Computed properties of LiCa5Ag5Sn (Imm2)

This crystal was built from Ca6Zn5Sn (Immm) by replacing 16.7% of the Ca by Li in an ordered pattern, then replacing Zn by Ag.

The geometry is from r2SCAN (our DFT code, 500 eV cutoff) under symmetry constraints. Values from the hybrid HSE06 (our DFT code), PBEsol (our DFT code) and the machine-learned potential MACE-MPA-0 follow a separate relaxation.

Computing times, on virtual CPUs of a shared Intel Xeon server
Method | k-points | One run
r2SCAN (our DFT code) | 6×6×6 | 3.3 min on 2 CPUs
r2SCAN (VASP) | 6×6×6 | not given
PBEsol (our DFT code) | 6×6×6 | 3.2 min on 1 CPU
HISS (our DFT code) | 6×6×6 | 2.4 min on 12 CPUs
HSE06 (our DFT code) | 6×6×6 | 2.8 min on 12 CPUs
MACE-MPA-0 | n/a | under 1 s on 1 CPU
One run is the wall time to compute the 12-atom cell from scratch, at fixed geometry with those k-points, plus any analysis of its bands, orbitals and charges, which differs between methods.

HSE06 tends to make a metal's bands too wide and its moments too large, so a GGA is often nearer to measurement. The density of states is a broadened average over interpolated bands, and can be 20% or more from the value at the Fermi level itself.

{"space_group": "Imm2 (No. 44)", "abc_angstrom": [5.114, 15.536, 7.282], "angles": [90, 90, 90], "sites": [["Li", "2a", 0, 0, 0.7515], ["Ca", "2a", 0, 0, 0.2467], ["Ca", "4d", 0, 0.339, 0.7506], ["Ca", "4d", 0, 0.3195, 0.2508], ["Ag", "2b", 0, 0.5, 0.4536], ["Ag", "4d", 0, 0.1532, 0.9737], ["Ag", "4d", 0, 0.1527, 0.5297], ["Sn", "2b", 0, 0.5, 0.0386]]}

Property | r2SCAN | HSE06 | PBEsol | MACE-MPA-0
Formation energy (eV/atom) | −0.318 | −0.299 | −0.324 | −0.351
Volume per atom (Å³) | 24.11 | 25.02 | 23.22 | 24.83
Bulk modulus (GPa) | n/a | n/a | n/a | 33
Density of states within 0.4 eV of E_F (states/eV per atom) | 0.51 | 0.44 | 0.54 | n/a

It has no band gap in r2SCAN. It has none in HISS or HSE06 either.

At 0 K, MACE-MPA-0 finds no imaginary vibration in a supercell of 48 atoms.